Relaxed structures: Y4Ir2Pd

Films of Y4Ir2Pd were cut with (0001) or (10-11) faces. Each has the bulk's composition, and bare surfaces. Indices refer to the conventional cell of the ordered crystal (R-3m). The in-plane lattice was held at the bulk's, and all atoms relaxed.

The (0001) surface of Y4Ir2Pd (R-3m), 15.6 Å film, relaxed in r2SCAN:
14
Lattice="4.8352 0 0 -2.4176 4.1874 0 0 0 26.7496" pbc="T T F"
Y 0 2.792 6.457
Ir 0 0 7.551
Y 2.418 1.396 8.413
Pd 0 2.792 9.38
Y 0 0 10.467
Ir 2.418 1.396 11.418
Y 0 2.792 12.436
Y 2.418 1.396 14.314
Ir 0 2.792 15.332
Y 0 0 16.282
Pd 2.418 1.396 17.369
Y 0 2.792 18.337
Ir 0 0 19.199
Y 2.418 1.396 20.293

The (0001) surface of Y4Ir2Pd (R-3m), 15.6 Å film, relaxed in PBEsol:
14
Lattice="4.7912 0 0 -2.3956 4.1493 0 0 0 26.7496" pbc="T T F"
Y 0 2.766 6.529
Ir 0 0 7.619
Y 2.396 1.383 8.465
Pd 0 2.766 9.42
Y 0 0 10.502
Ir 2.396 1.383 11.43
Y 0 2.766 12.446
Y 2.396 1.383 14.303
Ir 0 2.766 15.32
Y 0 0 16.247
Pd 2.396 1.383 17.33
Y 0 2.766 18.284
Ir 0 0 19.131
Y 2.396 1.383 20.22

The (10-11) surface of Y4Ir2Pd (R-3m), 8.2 Å film, relaxed in r2SCAN:
14
Lattice="4.8352 0 0 -2.4176 8.0045 0 0 0 20.17" pbc="T T F"
Y 2.418 6.943 6.505
Ir 0 1.495 7.425
Y 0 4.304 7.374
Pd 0 7.207 7.956
Y 2.418 2.161 8.566
Ir 2.418 5.171 8.791
Y 0 0.074 9.743
Y 0 5.737 10.427
Ir 2.418 0.64 11.379
Y 2.418 3.65 11.605
Pd 2.418 6.609 12.214
Ir 0 4.317 12.745
Y 0 1.507 12.796
Y 0 6.872 13.665

The (10-11) surface of Y4Ir2Pd (R-3m), 8.2 Å film, relaxed in PBEsol:
14
Lattice="4.7912 0 0 -2.3956 7.9223 0 0 0 20.17" pbc="T T F"
Y 2.396 6.868 6.53
Ir 0 1.478 7.448
Y 0 4.267 7.389
Pd 0 7.152 7.98
Y 2.396 2.154 8.586
Ir 2.396 5.134 8.799
Y 0 0.075 9.746
Y 0 5.676 10.424
Ir 2.396 0.617 11.371
Y 2.396 3.598 11.584
Pd 2.396 6.522 12.19
Ir 0 4.274 12.722
Y 0 1.484 12.781
Y 0 6.806 13.64
